Relaxed structures: CuWO4

In CuWO4, every O atom was replaced by S or Se. Each began in the structure of CuWO4, and the atoms and the lattice relaxed within its symmetry.

CuWS4 (P-1), relaxed in PBE (VASP):
{"group": "P-1", "cell": {"a": 5.576, "b": 5.935, "c": 7.387, "alpha": 81.5, "beta": 74.76, "gamma": 88.62}, "sites": [["Cu", "2i", 0.3974, 0.2191, 0.321], ["S", "2i", 0.128, 0.536, 0.3706], ["S", "2i", 0.2383, 0.0509, 0.1108], ["S", "2i", 0.2679, 0.582, 0.9023], ["S", "2i", 0.3719, 0.1509, 0.639], ["W", "2i", 0.0552, 0.2333, 0.8809]]}

CuWS4 (P-1), relaxed in LDA (SIESTA):
{"group": "P-1", "cell": {"a": 5.292, "b": 5.801, "c": 7.355, "alpha": 80.34, "beta": 73.74, "gamma": 88.17}, "sites": [["Cu", "2i", 0.3878, 0.2033, 0.3254], ["S", "2i", 0.1301, 0.5268, 0.3632], ["S", "2i", 0.2502, 0.0485, 0.105], ["S", "2i", 0.2817, 0.5819, 0.9041], ["S", "2i", 0.3994, 0.1638, 0.6355], ["W", "2i", 0.0534, 0.2373, 0.8799]]}

CuWSe4 (P-1), relaxed in PBE (VASP):
{"group": "P-1", "cell": {"a": 5.563, "b": 6.224, "c": 7.794, "alpha": 86.91, "beta": 83.61, "gamma": 88.1}, "sites": [["Cu", "2i", 0.4613, 0.2317, 0.3182], ["Se", "2i", 0.225, 0.5848, 0.8839], ["Se", "2i", 0.2579, 0.0684, 0.0807], ["Se", "2i", 0.2585, 0.583, 0.3683], ["Se", "2i", 0.2824, 0.0978, 0.6257], ["W", "2i", 0.0151, 0.7414, 0.1671]]}
